Crystal record: ZrV3 (Fm-3m)

ZrV3 was derived from V (Im-3m) by replacing 25% of the V by Zr in an ordered pattern.

How was it computed?
The geometry is from PBE (VASP, 500 eV cutoff) under symmetry constraints. Values from the machine-learned potential MACE-MPA-0 follow a separate relaxation.

Computing times, on virtual CPUs of a shared server
Method | k-points | One run
PBE (VASP) | 10×10×10 | 68 s on 1 CPU
MACE-MPA-0 | n/a | under 1 s on 1 CPU
One run is the wall time to compute the 4-atom cell from scratch, at fixed geometry with those k-points, plus any analysis of its bands, orbitals and charges, which differs between methods.

PBE: This metal's shear constants change too much with the k-mesh or smearing to give. The plasma energy is the unscreened one, from the bands' slopes on the Fermi surface, which was sampled on a fine grid of its own, and not on the k-mesh. It is not the plasmon's energy, which is shifted by transitions between bands. Among metals that have been measured, Drude fits to optical data mostly come within 10% of such values for simple and noble metals. They are up to about 40% lower for transition metals and their compounds, and lower still for strongly correlated ones. The product ρλ of resistivity and mean free path follows from the Fermi surface alone, which was sampled on a fine grid of its own, and not on the k-mesh. It assumes one mean free path λ for all electrons, and gives neither ρ nor λ by itself. The smaller it is, the less resistivity a thin film's or wire's surfaces add. As a guide to real films it is rough: among metals that have been measured, fits to resistivity against thickness match it for some, and are larger for most, at times tenfold.

Where are the atoms?
The crystal is cubic (Fm-3m). Its primitive cell in extended XYZ format, in Å:
4
Lattice="3.149 0 -3.149 0 -3.149 3.149 -3.149 -3.149 0" pbc="T T T"
Zr 0 0 0
V -1.575 -4.724 1.575
V 0 -3.149 0
V 1.575 -1.575 -1.575

What does the calculation predict?
Property | PBE | MACE-MPA-0
Formation energy (eV/atom) | 0.192 | 0.214
Volume per atom (Å³) | 15.61 | 15.59
Drude plasma energy (mean over directions), in eV | 6.11 | n/a
Resistivity times mean free path, ρλ (mean over directions), in 10⁻¹⁶ Ω m² | 4.99 | n/a

It has no band gap in PBE, and the states at the Fermi level are mainly V d.

What is known of its stability?
At 0 K, PBE finds no imaginary vibration at the zone centre, though MACE-MPA-0 finds it unstable against strain. In PBE it is unstable against its elements.